Relaxed structures: TaNSe

Films of TaNSe with (010) faces were cut to different thicknesses. Each has the bulk's composition, and bare surfaces. The in-plane lattice was held at the bulk's, and all atoms relaxed.

The (010) surface of TaNSe (P21/c), 5.7 Å film, relaxed in LDA (VASP):
12
Lattice="5.6112 -0.0008 0 -0.6918 5.2732 0 0 0 18.495" pbc="T T F"
Se 0.158 3.984 6.307
N 2.597 2.203 6.734
Ta 3.837 3.258 7.732
Ta 1.156 2.308 7.91
Se 4.618 0.773 8.296
N 2.392 3.292 9.128
N -0.413 3.292 9.367
Se 1.812 0.773 10.199
Ta 3.962 2.307 10.585
Ta 1.031 3.259 10.763
N -0.208 2.203 11.761
Se 2.964 3.983 12.188

The (010) surface of TaNSe (P21/c), 8.6 Å film, relaxed in LDA (VASP):
18
Lattice="5.6112 -0.0008 0 -0.6918 5.2732 0 0 0 21.3576" pbc="T T F"
Se 0.123 3.911 6.357
N 2.591 2.202 6.765
Ta 3.854 3.178 7.821
Ta 1.132 2.191 7.933
Se 4.542 0.608 8.256
N 2.402 3.083 9.249
N -0.387 3.051 9.406
Se 1.672 0.51 9.846
Ta 3.88 1.918 10.554
Ta 1.04 3.354 10.803
Se 3.248 4.762 11.511
N 5.307 2.221 11.952
N 2.518 2.189 12.109
Se 0.377 4.664 13.101
Ta 3.788 3.082 13.425
Ta 1.065 2.094 13.537
N 2.328 3.07 14.592
Se 4.796 1.362 15.001

The (010) surface of TaNSe (P21/c), 11.5 Å film, relaxed in LDA (VASP):
24
Lattice="5.6112 -0.0008 0 -0.6918 5.2732 0 0 0 24.2201" pbc="T T F"
Se 0.136 4.009 6.386
N 2.613 2.257 6.748
Ta 3.879 3.211 7.831
Ta 1.153 2.243 7.903
Se 4.547 0.658 8.263
N 2.403 3.137 9.22
N -0.398 3.076 9.449
Se 1.676 0.586 9.835
Ta 3.851 1.993 10.612
Ta 1.078 3.354 10.797
Se 3.297 4.804 11.396
N 5.283 2.308 12.056
N 2.477 2.308 12.164
Se 0.491 4.805 12.824
Ta 3.884 3.353 13.423
Ta 1.045 1.993 13.608
Se 4.482 0.586 14.385
N 2.407 3.075 14.771
N -0.403 3.137 15
Se 1.741 0.658 15.957
Ta 3.958 2.242 16.317
Ta 1.073 3.211 16.389
N -0.193 2.257 17.472
Se 2.942 4.008 17.834
